Relaxed structures: LaRhSb2

Films of LaRhSb2 were cut with (100) or (101) faces. Each has the bulk's composition, and bare surfaces. Indices refer to the conventional cell of the ordered crystal (P4/nmm). The in-plane lattice was held at the bulk's, and all atoms relaxed.

LaRhSb2 (P4/nmm), relaxed in PBEsol:
{"group": "P4/nmm", "origin": 2, "cell": {"a": 4.351, "c": 10.232}, "sites": [["La", "2c", 0.25, 0.25, 0.7489], ["Rh", "2a", 0.25, 0.75, 0], ["Sb", "2b", 0.25, 0.75, 0.5], ["Sb", "2c", 0.25, 0.25, 0.1452]]}

LaRhSb2 (P4/nmm), relaxed in r2SCAN+D3(BJ):
{"group": "P4/nmm", "origin": 2, "cell": {"a": 4.377, "c": 10.358}, "sites": [["La", "2c", 0.25, 0.25, 0.7465], ["Rh", "2a", 0.25, 0.75, 0], ["Sb", "2b", 0.25, 0.75, 0.5], ["Sb", "2c", 0.25, 0.25, 0.1411]]}

The (100) surface of LaRhSb2 (P4/nmm), 13.1 Å film, relaxed in r2SCAN:
24
Lattice="4.4165 0 0 0 10.3998 0 0 0 23.8796" pbc="T T F"
Sb 0 1.118 6.174
Sb 2.208 5.364 6.445
La 0 8.107 6.504
Rh 2.208 10.375 6.767
La 2.208 2.555 8.372
Sb 0 5.326 8.403
Rh 0 10.398 8.651
Sb 2.208 8.866 8.813
Sb 0 1.477 10.804
Rh 2.208 0.045 10.902
Sb 2.208 5.183 10.896
La 0 7.774 10.918
La 2.208 2.626 12.962
Sb 0 5.217 12.984
Rh 0 10.354 12.978
Sb 2.208 8.923 13.076
Sb 0 1.534 15.066
Rh 2.208 0.002 15.229
Sb 2.208 5.074 15.477
La 0 7.845 15.508
Rh 0 0.025 17.113
La 2.208 2.293 17.375
Sb 0 5.036 17.434
Sb 2.208 9.282 17.705

The (100) surface of LaRhSb2 (P4/nmm), 13.1 Å film, relaxed in PBEsol:
24
Lattice="4.3506 0 0 0 10.2338 0 0 0 23.8796" pbc="T T F"
Sb 0 1.15 6.275
Sb 2.175 5.298 6.511
La 0 7.98 6.531
Rh 2.175 10.183 6.84
La 2.175 2.525 8.443
Sb 0 5.241 8.492
Rh 0 10.191 8.715
Sb 2.175 8.633 8.852
Sb 0 1.506 10.807
Rh 2.175 0.027 10.905
Sb 2.175 5.104 10.866
La 0 7.65 10.945
La 2.175 2.583 12.935
Sb 0 5.13 13.013
Rh 0 10.207 12.974
Sb 2.175 8.728 13.073
Sb 0 1.601 15.027
Rh 2.175 0.043 15.164
Sb 2.175 4.992 15.387
La 0 7.709 15.437
Rh 0 0.051 17.04
La 2.175 2.253 17.349
Sb 0 4.936 17.369
Sb 2.175 9.084 17.605

The (100) surface of LaRhSb2 (P4/nmm), 13.1 Å film, relaxed in r2SCAN+D3(BJ):
24
Lattice="4.376 0 0 0 10.36 0 0 0 23.8796" pbc="T T F"
Sb 0 1.133 6.207
Sb 2.188 5.349 6.455
La 0 8.071 6.505
Rh 2.188 10.325 6.793
La 2.188 2.568 8.403
Sb 0 5.306 8.434
Rh 0 10.351 8.682
Sb 2.188 8.81 8.83
Sb 0 1.492 10.81
Rh 2.188 0.04 10.905
Sb 2.188 5.162 10.881
La 0 7.729 10.924
La 2.188 2.631 12.955
Sb 0 5.198 12.998
Rh 0 10.32 12.975
Sb 2.188 8.868 13.07
Sb 0 1.55 15.05
Rh 2.188 0.009 15.197
Sb 2.188 5.054 15.445
La 0 7.792 15.477
Rh 0 0.035 17.086
La 2.188 2.289 17.374
Sb 0 5.011 17.425
Sb 2.188 9.227 17.672

The (101) surface of LaRhSb2 (P4/nmm), 12.0 Å film, relaxed in r2SCAN:
24
Lattice="11.2987 0 0 0 4.4165 0 0 0 24.1738" pbc="T T F"
Sb 9.675 0 6.401
Sb 4.708 0 6.948
Rh 10.459 2.208 7.381
La 7.502 2.208 7.922
La 1.463 0 7.991
Sb 4.104 2.208 8.755
Rh 9.656 0 9.122
Sb 11.034 2.208 9.851
Sb 7.422 0 10.446
Sb 2.968 0 11.134
Rh 8.701 2.208 11.104
La 5.475 2.208 11.92
La 11.061 0 12.254
Sb 2.269 2.208 13.04
Rh 7.835 0 13.07
Sb 9.113 2.208 13.728
Sb 5.501 0 14.322
Rh 6.88 2.208 15.052
Sb 1.133 0 15.419
La 3.774 2.208 16.183
La 9.034 0 16.251
Rh 6.076 0 16.793
Sb 0.529 2.208 17.226
Sb 6.861 2.208 17.773

The (101) surface of LaRhSb2 (P4/nmm), 12.0 Å film, relaxed in PBEsol:
24
Lattice="11.1202 0 0 0 4.3506 0 0 0 24.1738" pbc="T T F"
Sb 9.487 0 6.462
Sb 4.689 0 7.038
Rh 10.321 2.175 7.45
La 1.438 0 7.999
La 7.372 2.175 7.978
Sb 4.009 2.175 8.849
Rh 9.526 0 9.183
Sb 10.933 2.175 9.909
Sb 7.259 0 10.442
Sb 2.934 0 11.106
Rh 8.577 2.175 11.118
La 5.383 2.175 11.927
La 10.892 0 12.247
Rh 7.698 0 13.055
Sb 2.221 2.175 13.068
Sb 9.015 2.175 13.732
Sb 5.342 0 14.265
Rh 6.748 2.175 14.991
Sb 1.145 0 15.325
La 8.903 0 16.196
La 3.716 2.175 16.175
Rh 5.953 0 16.724
Sb 0.466 2.175 17.135
Sb 6.788 2.175 17.712

The (101) surface of LaRhSb2 (P4/nmm), 12.0 Å film, relaxed in r2SCAN+D3(BJ):
24
Lattice="11.2462 0 0 0 4.376 0 0 0 24.1738" pbc="T T F"
Sb 9.624 0 6.416
Sb 4.706 0 6.964
Rh 10.431 2.188 7.408
La 7.451 2.188 7.931
La 1.461 0 7.99
Sb 4.076 2.188 8.78
Rh 9.617 0 9.146
Sb 11.004 2.188 9.876
Sb 7.374 0 10.443
Sb 2.955 0 11.125
Rh 8.666 2.188 11.113
La 5.438 2.188 11.912
La 11.021 0 12.262
Sb 2.258 2.188 13.049
Rh 7.793 0 13.061
Sb 9.085 2.188 13.731
Sb 5.455 0 14.297
Rh 6.842 2.188 15.028
Sb 1.137 0 15.394
La 9.008 0 16.243
La 3.752 2.188 16.183
Rh 6.028 0 16.765
Sb 0.507 2.188 17.21
Sb 6.835 2.188 17.758
